Relaxed structures: AgAlTe2

In AgAlTe2, every Ag atom was replaced by Na or Au. Each began in the structure of AgAlTe2, and the atoms and the lattice relaxed within its symmetry.

AgAlTe2 (I-42d), relaxed in optB86b-vdW (VASP):
{"group": "I-42d", "cell": {"a": 6.356, "c": 12.137}, "sites": [["Ag", "4a", 0, 0, 0], ["Al", "4b", 0, 0, 0.5], ["Te", "8d", 0.2319, 0.75, 0.625]]}

AgAlTe2 (I-42d), relaxed in revM06 (VASP):
{"group": "I-42d", "cell": {"a": 6.444, "c": 11.859}, "sites": [["Ag", "4a", 0, 0, 0], ["Al", "4b", 0, 0, 0.5], ["Te", "8d", 0.2204, 0.75, 0.625]]}

NaAlTe2 (I-42d), relaxed in revM06 (VASP) (doubtful: it relaxed to a cell whose proportions differ from the given one's by over 8%):
{"group": "I-42d", "cell": {"a": 7.263, "c": 9.987}, "sites": [["Al", "4b", 0, 0, 0.5], ["Na", "4a", 0, 0, 0], ["Te", "8d", 0.1909, 0.75, 0.625]]}

AuAlTe2 (I-42d), relaxed in optB86b-vdW (VASP):
{"group": "I-42d", "cell": {"a": 6.273, "c": 12.276}, "sites": [["Al", "4b", 0, 0, 0.5], ["Au", "4a", 0, 0, 0], ["Te", "8d", 0.2382, 0.75, 0.625]]}

AuAlTe2 (I-42d), relaxed in revM06 (VASP):
{"group": "I-42d", "cell": {"a": 6.302, "c": 12.077}, "sites": [["Al", "4b", 0, 0, 0.5], ["Au", "4a", 0, 0, 0], ["Te", "8d", 0.2286, 0.75, 0.625]]}

NaAlTe2 (I-42d), held on the lattice of AgAlTe2, relaxed in HSE06 (our DFT code):
{"group": "I-42d", "cell": {"a": 6.385, "c": 12.097}, "sites": [["Al", "4b", 0, 0, 0.5], ["Na", "4a", 0, 0, 0], ["Te", "8d", 0.2076, 0.75, 0.625]]}

NaAlTe2 (I-42d), held on the lattice of AgAlTe2, relaxed in revM06 (VASP):
{"group": "I-42d", "cell": {"a": 6.442, "c": 11.858}, "sites": [["Al", "4b", 0, 0, 0.5], ["Na", "4a", 0, 0, 0], ["Te", "8d", 0.206, 0.75, 0.625]]}
